Relaxed structures: Ag2CuAl

In Ag2CuAl, every Ag atom was replaced by Ru, Rh or Ir. Each began in the structure of Ag2CuAl, and the atoms and the lattice relaxed within its symmetry.

Ag2CuAl (P4mm), relaxed in r2SCAN (our DFT code):
{"group": "P4mm", "cell": {"a": 3.019, "c": 6.641}, "sites": [["Ag", "1a", 0, 0, 0.0015], ["Ag", "1b", 0.5, 0.5, 0.2963], ["Al", "1b", 0.5, 0.5, 0.7424], ["Cu", "1a", 0, 0, 0.5438]]}

Ag2CuAl (P4mm), relaxed in PBEsol (our DFT code):
{"group": "P4mm", "cell": {"a": 3.023, "c": 6.485}, "sites": [["Ag", "1a", 0, 0, 0.002], ["Ag", "1b", 0.5, 0.5, 0.2956], ["Al", "1b", 0.5, 0.5, 0.7443], ["Cu", "1a", 0, 0, 0.5421]]}

Ag2CuAl (P4mm), relaxed in LDA (VASP):
{"group": "P4mm", "cell": {"a": 2.997, "c": 6.393}, "sites": [["Ag", "1a", 0, 0, 0.0028], ["Ag", "1b", 0.5, 0.5, 0.2956], ["Al", "1b", 0.5, 0.5, 0.7447], ["Cu", "1a", 0, 0, 0.541]]}

Ag2CuAl (P4mm), relaxed in r2SCAN+rVV10 (VASP):
{"group": "P4mm", "cell": {"a": 3.01, "c": 6.602}, "sites": [["Ag", "1a", 0, 0, 0.0018], ["Ag", "1b", 0.5, 0.5, 0.296], ["Al", "1b", 0.5, 0.5, 0.7431], ["Cu", "1a", 0, 0, 0.5431]]}

Ag2CuAl (P4mm), relaxed in MS-B86bl (VASP):
{"group": "P4mm", "cell": {"a": 3.056, "c": 6.469}, "sites": [["Ag", "1a", 0, 0, 0.9997], ["Ag", "1b", 0.5, 0.5, 0.2965], ["Al", "1b", 0.5, 0.5, 0.7446], ["Cu", "1a", 0, 0, 0.5431]]}

Ag2CuAl (P4mm), relaxed in HSE06 (our DFT code):
{"group": "P4mm", "cell": {"a": 2.991, "c": 6.922}, "sites": [["Ag", "1a", 0, 0, 0.0013], ["Ag", "1b", 0.5, 0.5, 0.2951], ["Al", "1b", 0.5, 0.5, 0.7433], ["Cu", "1a", 0, 0, 0.5442]]}

Ag2CuAl (P4mm), relaxed in HISS (our DFT code):
{"group": "P4mm", "cell": {"a": 2.988, "c": 6.912}, "sites": [["Ag", "1a", 0, 0, 0.0013], ["Ag", "1b", 0.5, 0.5, 0.2953], ["Al", "1b", 0.5, 0.5, 0.7427], ["Cu", "1a", 0, 0, 0.5447]]}

Ru2CuAl (P4mm), relaxed in PBEsol (our DFT code):
{"group": "P4mm", "cell": {"a": 2.836, "c": 6.402}, "sites": [["Al", "1b", 0.5, 0.5, 0.7597], ["Cu", "1a", 0, 0, 0.5347], ["Ru", "1a", 0, 0, 0.0174], ["Ru", "1b", 0.5, 0.5, 0.2721]]}

Ru2CuAl (P4mm), relaxed in LDA (VASP):
{"group": "P4mm", "cell": {"a": 2.824, "c": 6.328}, "sites": [["Al", "1b", 0.5, 0.5, 0.7582], ["Cu", "1a", 0, 0, 0.5354], ["Ru", "1a", 0, 0, 0.0171], ["Ru", "1b", 0.5, 0.5, 0.2733]]}

Ru2CuAl (P4mm), relaxed in r2SCAN+rVV10 (VASP):
{"group": "P4mm", "cell": {"a": 2.855, "c": 6.338}, "sites": [["Al", "1b", 0.5, 0.5, 0.7584], ["Cu", "1a", 0, 0, 0.5362], ["Ru", "1a", 0, 0, 0.0167], ["Ru", "1b", 0.5, 0.5, 0.2727]]}

Ru2CuAl (P4mm), relaxed in MS-B86bl (VASP):
{"group": "P4mm", "cell": {"a": 2.856, "c": 6.386}, "sites": [["Al", "1b", 0.5, 0.5, 0.7597], ["Cu", "1a", 0, 0, 0.5337], ["Ru", "1a", 0, 0, 0.0177], ["Ru", "1b", 0.5, 0.5, 0.2729]]}

Ru2CuAl (P4mm), relaxed in HSE06 (our DFT code):
{"group": "P4mm", "cell": {"a": 2.861, "c": 6.297}, "sites": [["Al", "1b", 0.5, 0.5, 0.7621], ["Cu", "1a", 0, 0, 0.5357], ["Ru", "1a", 0, 0, 0.0165], ["Ru", "1b", 0.5, 0.5, 0.2698]]}

Ru2CuAl (P4mm), relaxed in HISS (our DFT code):
{"group": "P4mm", "cell": {"a": 2.857, "c": 6.233}, "sites": [["Al", "1b", 0.5, 0.5, 0.7626], ["Cu", "1a", 0, 0, 0.5363], ["Ru", "1a", 0, 0, 0.0157], ["Ru", "1b", 0.5, 0.5, 0.2694]]}

Rh2CuAl (P4mm), unstable to distortion according to a learned potential, relaxed in PBEsol (our DFT code):
{"group": "P4mm", "cell": {"a": 2.902, "c": 6.147}, "sites": [["Al", "1b", 0.5, 0.5, 0.7623], ["Cu", "1a", 0, 0, 0.5338], ["Rh", "1a", 0, 0, 0.9978], ["Rh", "1b", 0.5, 0.5, 0.2901]]}

Rh2CuAl (P4mm), unstable to distortion according to a learned potential, relaxed in LDA (VASP):
{"group": "P4mm", "cell": {"a": 2.885, "c": 6.082}, "sites": [["Al", "1b", 0.5, 0.5, 0.7612], ["Cu", "1a", 0, 0, 0.5338], ["Rh", "1a", 0, 0, 0.998], ["Rh", "1b", 0.5, 0.5, 0.291]]}

Rh2CuAl (P4mm), unstable to distortion according to a learned potential, relaxed in r2SCAN+rVV10 (VASP):
{"group": "P4mm", "cell": {"a": 2.916, "c": 6.123}, "sites": [["Al", "1b", 0.5, 0.5, 0.7612], ["Cu", "1a", 0, 0, 0.5347], ["Rh", "1a", 0, 0, 0.9965], ["Rh", "1b", 0.5, 0.5, 0.2917]]}

Rh2CuAl (P4mm), unstable to distortion according to a learned potential, relaxed in MS-B86bl (VASP):
{"group": "P4mm", "cell": {"a": 2.918, "c": 6.156}, "sites": [["Al", "1b", 0.5, 0.5, 0.7617], ["Cu", "1a", 0, 0, 0.5335], ["Rh", "1a", 0, 0, 0.9981], ["Rh", "1b", 0.5, 0.5, 0.2907]]}

Rh2CuAl (P4mm), unstable to distortion according to a learned potential, relaxed in HSE06 (our DFT code):
{"group": "P4mm", "cell": {"a": 2.932, "c": 6.069}, "sites": [["Al", "1b", 0.5, 0.5, 0.7648], ["Cu", "1a", 0, 0, 0.5343], ["Rh", "1a", 0, 0, 0.9941], ["Rh", "1b", 0.5, 0.5, 0.2908]]}

Rh2CuAl (P4mm), unstable to distortion according to a learned potential, relaxed in HISS (our DFT code):
{"group": "P4mm", "cell": {"a": 2.925, "c": 6.039}, "sites": [["Al", "1b", 0.5, 0.5, 0.7645], ["Cu", "1a", 0, 0, 0.5349], ["Rh", "1a", 0, 0, 0.9932], ["Rh", "1b", 0.5, 0.5, 0.2914]]}

Ir2CuAl (P4mm), unstable to distortion according to a learned potential, relaxed in PBEsol (our DFT code):
{"group": "P4mm", "cell": {"a": 2.885, "c": 6.306}, "sites": [["Al", "1b", 0.5, 0.5, 0.7573], ["Cu", "1a", 0, 0, 0.5364], ["Ir", "1a", 0, 0, 0.9982], ["Ir", "1b", 0.5, 0.5, 0.2921]]}

Ir2CuAl (P4mm), unstable to distortion according to a learned potential, relaxed in LDA (VASP):
{"group": "P4mm", "cell": {"a": 2.882, "c": 6.224}, "sites": [["Al", "1b", 0.5, 0.5, 0.7552], ["Cu", "1a", 0, 0, 0.5374], ["Ir", "1a", 0, 0, 0.9973], ["Ir", "1b", 0.5, 0.5, 0.2941]]}

Ir2CuAl (P4mm), unstable to distortion according to a learned potential, relaxed in r2SCAN+rVV10 (VASP):
{"group": "P4mm", "cell": {"a": 2.905, "c": 6.253}, "sites": [["Al", "1b", 0.5, 0.5, 0.7564], ["Cu", "1a", 0, 0, 0.5375], ["Ir", "1a", 0, 0, 0.9961], ["Ir", "1b", 0.5, 0.5, 0.294]]}

Ir2CuAl (P4mm), unstable to distortion according to a learned potential, relaxed in MS-B86bl (VASP):
{"group": "P4mm", "cell": {"a": 2.884, "c": 6.322}, "sites": [["Al", "1b", 0.5, 0.5, 0.758], ["Cu", "1a", 0, 0, 0.5338], ["Ir", "1a", 0, 0, 0.0005], ["Ir", "1b", 0.5, 0.5, 0.2917]]}

Ir2CuAl (P4mm), unstable to distortion according to a learned potential, relaxed in HSE06 (our DFT code):
{"group": "P4mm", "cell": {"a": 2.912, "c": 6.206}, "sites": [["Al", "1b", 0.5, 0.5, 0.7588], ["Cu", "1a", 0, 0, 0.5363], ["Ir", "1a", 0, 0, 0.9963], ["Ir", "1b", 0.5, 0.5, 0.2926]]}

Ir2CuAl (P4mm), unstable to distortion according to a learned potential, relaxed in HISS (our DFT code):
{"group": "P4mm", "cell": {"a": 2.902, "c": 6.177}, "sites": [["Al", "1b", 0.5, 0.5, 0.7586], ["Cu", "1a", 0, 0, 0.5373], ["Ir", "1a", 0, 0, 0.9956], ["Ir", "1b", 0.5, 0.5, 0.2925]]}

Ru2CuAl (P4mm), held on the lattice of Ag2CuAl, relaxed in r2SCAN (our DFT code):
{"group": "P4mm", "cell": {"a": 3.019, "c": 6.641}, "sites": [["Al", "1b", 0.5, 0.5, 0.7684], ["Cu", "1a", 0, 0, 0.5289], ["Ru", "1a", 0, 0, 0.023], ["Ru", "1b", 0.5, 0.5, 0.2638]]}

Ru2CuAl (P4mm), held on the lattice of Ag2CuAl, relaxed in PBEsol (our DFT code):
{"group": "P4mm", "cell": {"a": 3.023, "c": 6.486}, "sites": [["Al", "1b", 0.5, 0.5, 0.7651], ["Cu", "1a", 0, 0, 0.5289], ["Ru", "1a", 0, 0, 0.0236], ["Ru", "1b", 0.5, 0.5, 0.2664]]}

Ru2CuAl (P4mm), held on the lattice of Ag2CuAl, relaxed in LDA (VASP):
{"group": "P4mm", "cell": {"a": 2.996, "c": 6.394}, "sites": [["Al", "1b", 0.5, 0.5, 0.7623], ["Cu", "1a", 0, 0, 0.53], ["Ru", "1a", 0, 0, 0.0233], ["Ru", "1b", 0.5, 0.5, 0.2684]]}

Ru2CuAl (P4mm), held on the lattice of Ag2CuAl, relaxed in r2SCAN+rVV10 (VASP):
{"group": "P4mm", "cell": {"a": 3.01, "c": 6.601}, "sites": [["Al", "1b", 0.5, 0.5, 0.7669], ["Cu", "1a", 0, 0, 0.5294], ["Ru", "1a", 0, 0, 0.023], ["Ru", "1b", 0.5, 0.5, 0.2647]]}

Ru2CuAl (P4mm), held on the lattice of Ag2CuAl, relaxed in MS-B86bl (VASP):
{"group": "P4mm", "cell": {"a": 3.055, "c": 6.47}, "sites": [["Al", "1b", 0.5, 0.5, 0.7655], ["Cu", "1a", 0, 0, 0.5284], ["Ru", "1a", 0, 0, 0.0237], ["Ru", "1b", 0.5, 0.5, 0.2664]]}

Ru2CuAl (P4mm), held on the lattice of Ag2CuAl, relaxed in HSE06 (our DFT code):
{"group": "P4mm", "cell": {"a": 2.992, "c": 6.918}, "sites": [["Al", "1b", 0.5, 0.5, 0.7857], ["Cu", "1a", 0, 0, 0.5197], ["Ru", "1a", 0, 0, 0.024], ["Ru", "1b", 0.5, 0.5, 0.2546]]}

Ru2CuAl (P4mm), held on the lattice of Ag2CuAl, relaxed in HISS (our DFT code):
{"group": "P4mm", "cell": {"a": 2.988, "c": 6.912}, "sites": [["Al", "1b", 0.5, 0.5, 0.7905], ["Cu", "1a", 0, 0, 0.5172], ["Ru", "1a", 0, 0, 0.023], ["Ru", "1b", 0.5, 0.5, 0.2533]]}
